Cd2ZnHg5S2Te6 (Cm)

This crystal was built from BeHg3STe3 (Pmm2; itself made from HgTe by substitution) by replacing Be by Zn, then replacing Zn by Cd, then replacing 16.7% of the Hg by Zn in an ordered pattern.

The geometry is from r2SCAN (VASP, 450 eV cutoff) under symmetry constraints. Single-point runs followed with the hybrid HSE06 (VASP). Values from PBEsol (VASP) follow a separate relaxation.

Computing times, on virtual CPUs of a shared Intel Xeon server
Method | k-points | One run
r2SCAN (VASP) | 3×3×3 | 4.2 min on 8 CPUs
PBEsol (VASP) | 3×3×3 | 4.1 min on 2 CPUs
TPSSh (VASP) | 2×2×2 | 4.6 min on 16 CPUs
HSE06 (VASP) | 2×2×2 | 4.8 min on 16 CPUs
One run is the wall time to compute the 16-atom cell from scratch, at fixed geometry with those k-points, plus any analysis of its bands, orbitals and charges, which differs between methods.

Spin-orbit coupling is left out of the properties listed below, though the crystal holds Hg and Te. The formation energy's elemental references include the S8 molecule.

data_Cd2ZnHg5S2Te6
_symmetry_space_group_name_H-M 'Cm'
_symmetry_Int_Tables_number 8
_cell_length_a 12.627
_cell_length_b 8.992
_cell_length_c 8.987
_cell_angle_alpha 90
_cell_angle_beta 90.15
_cell_angle_gamma 90
loop_
_atom_site_label
_atom_site_fract_x
_atom_site_fract_y
_atom_site_fract_z
Cd1 0.2734 0.2477 0.0077
S1 0.3809 0 0.0131
S2 0.8722 0 0.0044
Te1 0.117 0.2642 0.2353
Te2 0.3803 0 0.4856
Te3 0.8732 0 0.4997
Te4 0.1284 0.2447 0.7645
Zn1 0.4885 0 0.2263
Hg1 0.9986 0 0.2372
Hg2 0.2405 0.2466 0.4953
Hg3 0.4999 0 0.76
Hg4 0.988 0 0.768

Property | r2SCAN | HSE06 | PBEsol
Band gap (eV) | 0.02 | 0.44 | 0.00
Formation energy (eV/atom) | −0.345 | n/a | −0.252
Volume per atom (Å³) | 31.89 | n/a | 31.07

The r2SCAN gap is so narrow that the bands may be crossed or inverted. SOGGA11 in the program VASP disagrees on the volume per atom, giving 34.88 Å³.

At 0 K, the machine-learned potential SevenNet-0 finds no imaginary vibration in a supercell of 64 atoms.